Relaxed structures: Ac2SiBr2

One point defect at a time was put into a sheet of Ac2SiBr2: Ac vacancy; Br vacancy; Si-on-Br antisite. The perfect cell has 35 atoms. Its lattice was held, and the atoms relaxed.

A sheet of Ac2SiBr2, relaxed in r2SCAN:
35
Lattice="-11.5417 -3.9981 0 9.2333 -7.9963 0 0 0 20.0588" pbc="T T F"
Br 0 -10.662 6.469
Br -6.925 -6.664 6.469
Br -2.308 -6.664 6.469
Br 2.308 -6.664 6.469
Br 6.925 -6.664 6.469
Br -4.617 -2.665 6.469
Br 0 -2.665 6.469
Ac -2.308 -9.329 8.283
Ac 2.308 -9.329 8.283
Ac -9.233 -5.331 8.283
Ac -4.617 -5.331 8.283
Ac 0 -5.331 8.283
Ac 4.617 -5.331 8.283
Ac -2.308 -1.333 8.283
Si -4.617 -7.996 10.029
Si 0 -7.996 10.029
Si 4.617 -7.996 10.029
Si -6.925 -3.998 10.029
Si -2.308 -3.998 10.029
Si 2.308 -3.998 10.029
Si 0 0 10.029
Ac 0 -10.662 11.775
Ac -6.925 -6.664 11.775
Ac -2.308 -6.664 11.775
Ac 2.308 -6.664 11.775
Ac 6.925 -6.664 11.775
Ac -4.617 -2.665 11.775
Ac 0 -2.665 11.775
Br -2.308 -9.329 13.59
Br 2.308 -9.329 13.59
Br -9.233 -5.331 13.59
Br -4.617 -5.331 13.59
Br 0 -5.331 13.59
Br 4.617 -5.331 13.59
Br -2.308 -1.333 13.59

A sheet of Ac2SiBr2, relaxed in PBEsol:
35
Lattice="-11.3807 -3.9424 0 9.1045 -7.8848 0 0 0 20.0588" pbc="T T F"
Br 0 -10.513 6.52
Br -6.828 -6.571 6.52
Br -2.276 -6.571 6.52
Br 2.276 -6.571 6.52
Br 6.828 -6.571 6.52
Br -4.552 -2.628 6.52
Br 0 -2.628 6.52
Ac -2.276 -9.199 8.295
Ac 2.276 -9.199 8.295
Ac -9.105 -5.256 8.295
Ac -4.552 -5.256 8.295
Ac 0 -5.256 8.295
Ac 4.552 -5.257 8.295
Ac -2.276 -1.314 8.295
Si -4.552 -7.885 10.029
Si 0 -7.885 10.029
Si 4.552 -7.885 10.029
Si -6.828 -3.942 10.029
Si -2.276 -3.942 10.029
Si 2.276 -3.942 10.029
Si 0 0 10.029
Ac 0 -10.513 11.764
Ac -6.828 -6.571 11.764
Ac -2.276 -6.571 11.764
Ac 2.276 -6.571 11.764
Ac 6.828 -6.571 11.764
Ac -4.552 -2.628 11.764
Ac 0 -2.628 11.764
Br -2.276 -9.199 13.539
Br 2.276 -9.199 13.539
Br -9.105 -5.256 13.539
Br -4.552 -5.256 13.539
Br 0 -5.256 13.539
Br 4.552 -5.257 13.539
Br -2.276 -1.314 13.539

A neutral Ac vacancy in a sheet of Ac2SiBr2, 35-atom cell, spin-polarized, relaxed in r2SCAN:
34
Lattice="-11.5417 -3.9981 0 9.2333 -7.9963 0 0 0 20.0588" pbc="T T F"
Br 0.356 -10.868 6.34
Br 6.568 -6.869 6.34
Br -2.307 -6.252 6.34
Br -6.917 -6.692 6.485
Br 2.28 -6.656 6.485
Br -4.617 -2.665 6.517
Br 0.021 -2.644 6.485
Ac 2.254 -9.354 8.218
Ac -4.568 -5.366 8.218
Ac -0.052 -5.356 8.212
Ac 4.664 -5.363 8.212
Ac -9.229 -5.273 8.212
Ac -2.303 -1.273 8.218
Si 2.308 -3.998 10.022
Si -4.684 -7.976 10.119
Si 4.607 -8.007 10.05
Si 0.051 -7.948 10.119
Si -6.911 -4.002 10.05
Si -2.312 -3.984 10.05
Si 0.016 -0.069 10.119
Ac 0.008 -10.658 11.799
Ac -6.917 -6.668 11.803
Ac -2.315 -6.659 11.799
Ac 2.3 -6.668 11.803
Ac 6.924 -6.672 11.799
Ac -4.617 -2.665 11.804
Ac 0 -2.656 11.803
Br -2.308 -9.329 13.596
Br 2.322 -9.335 13.624
Br 4.589 -5.357 13.621
Br -9.197 -5.342 13.621
Br -4.618 -5.316 13.624
Br -0.008 -5.294 13.621
Br -2.32 -1.342 13.624

A neutral Ac vacancy in a sheet of Ac2SiBr2, 35-atom cell, spin-polarized, relaxed in PBEsol:
34
Lattice="-11.3807 -3.9424 0 9.1045 -7.8848 0 0 0 20.0588" pbc="T T F"
Br 0.401 -10.756 6.357
Br 6.417 -6.796 6.357
Br -2.266 -6.102 6.357
Br -6.813 -6.594 6.543
Br 2.248 -6.573 6.543
Br 0.012 -2.603 6.543
Br -4.552 -2.628 6.561
Ac 2.226 -9.236 8.236
Ac -4.495 -5.281 8.236
Ac -0.043 -5.272 8.239
Ac 4.587 -5.286 8.239
Ac -9.097 -5.212 8.239
Ac -2.284 -1.252 8.236
Si 2.276 -3.942 10.029
Si -4.584 -7.871 10.109
Si 0.027 -7.864 10.109
Si 4.535 -7.891 10.055
Si -6.814 -3.954 10.055
Si -2.273 -3.924 10.055
Si 0.004 -0.034 10.109
Ac 0.02 -10.524 11.808
Ac -6.813 -6.582 11.782
Ac 2.258 -6.579 11.782
Ac 6.809 -6.583 11.808
Ac -2.277 -6.548 11.808
Ac -4.552 -2.628 11.779
Ac 0.002 -2.609 11.782
Br -2.276 -9.199 13.543
Br 2.294 -9.203 13.58
Br -9.053 -5.291 13.572
Br 4.497 -5.284 13.572
Br -4.557 -5.239 13.58
Br 0.004 -5.195 13.572
Br -2.289 -1.327 13.58

A neutral Br vacancy in a sheet of Ac2SiBr2, 35-atom cell, spin-polarized, relaxed in r2SCAN:
34
Lattice="-11.5417 -3.9981 0 9.2333 -7.9963 0 0 0 20.0588" pbc="T T F"
Br -2.314 -6.698 6.448
Br 0.033 -2.653 6.448
Br -4.643 -2.643 6.448
Br 2.311 -6.696 6.452
Br -6.954 -6.649 6.452
Br 6.952 -6.645 6.452
Ac -4.625 -5.31 8.278
Ac -0.014 -5.349 8.278
Ac 4.617 -5.331 8.281
Ac -2.286 -1.336 8.278
Ac -2.408 -9.272 8.37
Ac 2.407 -9.271 8.37
Ac -9.233 -5.445 8.37
Si -2.305 -11.99 9.998
Si -4.631 -7.989 10.034
Si 0.002 -8.001 9.998
Si 4.63 -7.987 10.034
Si -6.93 -3.997 9.998
Si -2.308 -3.998 10.016
Si 2.309 -4.014 10.034
Ac 0 -10.662 11.747
Ac -6.934 -6.657 11.786
Ac -2.307 -6.651 11.775
Ac 2.307 -6.675 11.786
Ac 6.935 -6.659 11.786
Ac -4.606 -2.673 11.775
Ac -0.012 -2.671 11.775
Br -2.299 -9.325 13.59
Br 2.307 -9.339 13.59
Br -9.242 -5.325 13.59
Br -4.623 -5.33 13.592
Br 0.003 -5.337 13.592
Br 4.617 -5.331 13.586
Br -2.305 -1.327 13.592

A neutral Br vacancy in a sheet of Ac2SiBr2, 35-atom cell, spin-polarized, relaxed in PBEsol:
34
Lattice="-11.3807 -3.9424 0 9.1045 -7.8848 0 0 0 20.0588" pbc="T T F"
Br -6.859 -6.552 6.508
Br -2.281 -6.608 6.505
Br 2.275 -6.607 6.508
Br 6.86 -6.554 6.508
Br -4.582 -2.606 6.505
Br 0.034 -2.614 6.505
Ac -0.013 -5.274 8.291
Ac 4.552 -5.257 8.29
Ac -4.561 -5.237 8.291
Ac -2.255 -1.317 8.291
Ac -2.363 -9.149 8.381
Ac 2.362 -9.148 8.381
Ac -9.104 -5.357 8.381
Si -2.273 -11.824 10.006
Si -4.568 -7.877 10.031
Si 0.002 -7.889 10.006
Si 4.567 -7.875 10.031
Si 2.277 -3.96 10.031
Si -6.833 -3.941 10.006
Si -2.276 -3.942 10.017
Ac 0 -10.513 11.746
Ac -6.84 -6.566 11.771
Ac -2.278 -6.559 11.763
Ac 2.278 -6.583 11.771
Ac 6.839 -6.563 11.771
Ac -4.541 -2.633 11.763
Ac -0.009 -2.636 11.763
Br -2.269 -9.193 13.543
Br 2.278 -9.208 13.543
Br -9.113 -5.253 13.543
Br -4.562 -5.255 13.539
Br 0.004 -5.265 13.539
Br 4.552 -5.257 13.534
Br -2.27 -1.306 13.539

A neutral Si-on-Br antisite in a sheet of Ac2SiBr2, 35-atom cell, spin-polarized, relaxed in r2SCAN:
35
Lattice="-11.5417 -3.9981 0 9.2333 -7.9963 0 0 0 20.0588" pbc="T T F"
Br -6.908 -6.657 6.301
Br 2.294 -6.652 6.301
Br 6.922 -6.682 6.301
Br -2.415 -6.576 6.328
Br -0.022 -2.801 6.328
Br -4.488 -2.617 6.328
Ac -2.505 -9.193 8.161
Ac 2.525 -9.227 8.161
Ac -9.253 -5.57 8.161
Ac -0.039 -5.423 8.217
Ac -4.677 -5.251 8.217
Ac 4.617 -5.331 8.174
Ac -2.209 -1.32 8.217
Si 0 -10.662 9.175
Si 4.686 -7.977 9.929
Si -4.668 -7.946 9.929
Si 2.291 -4.068 9.929
Si -2.308 -3.998 9.919
Si -2.087 -11.863 9.972
Si 0.003 -8.254 9.972
Si -7.149 -3.872 9.972
Ac -6.979 -6.671 11.67
Ac 2.342 -6.707 11.67
Ac -2.36 -6.642 11.662
Ac 6.946 -6.613 11.67
Ac 0.007 -2.721 11.662
Ac -4.573 -2.631 11.662
Ac 0 -10.662 12.175
Br 0.006 -5.373 13.479
Br -4.656 -5.315 13.479
Br 4.617 -5.331 13.487
Br -2.275 -1.307 13.479
Br 2.444 -9.281 13.647
Br -2.418 -9.236 13.647
Br -9.259 -5.473 13.647

A neutral Si-on-Br antisite in a sheet of Ac2SiBr2, 35-atom cell, spin-polarized, relaxed in PBEsol:
35
Lattice="-11.3807 -3.9424 0 9.1045 -7.8848 0 0 0 20.0588" pbc="T T F"
Br -6.812 -6.563 6.348
Br 2.262 -6.56 6.348
Br 6.827 -6.588 6.348
Br -2.388 -6.481 6.382
Br -0.022 -2.77 6.382
Br -4.419 -2.576 6.382
Ac -2.481 -9.062 8.184
Ac 2.497 -9.09 8.184
Ac -9.121 -5.502 8.184
Ac -0.04 -5.358 8.232
Ac 4.552 -5.257 8.178
Ac -4.62 -5.171 8.232
Ac -2.168 -1.298 8.232
Si 0 -10.513 9.161
Si 4.629 -7.861 9.933
Si -4.612 -7.83 9.933
Si 2.258 -4.021 9.933
Si -2.276 -3.942 9.921
Si -2.063 -11.699 9.979
Si 0.005 -8.134 9.979
Si -7.046 -3.822 9.979
Ac -2.334 -6.547 11.649
Ac 0.008 -2.69 11.649
Ac -4.503 -2.59 11.649
Ac -6.888 -6.574 11.659
Ac 2.308 -6.62 11.659
Ac 6.855 -6.518 11.659
Ac 0 -10.513 12.15
Br 0.008 -5.306 13.428
Br 4.552 -5.257 13.437
Br -4.599 -5.239 13.428
Br -2.237 -1.283 13.428
Br 2.41 -9.155 13.599
Br -2.381 -9.105 13.599
Br -9.134 -5.394 13.599
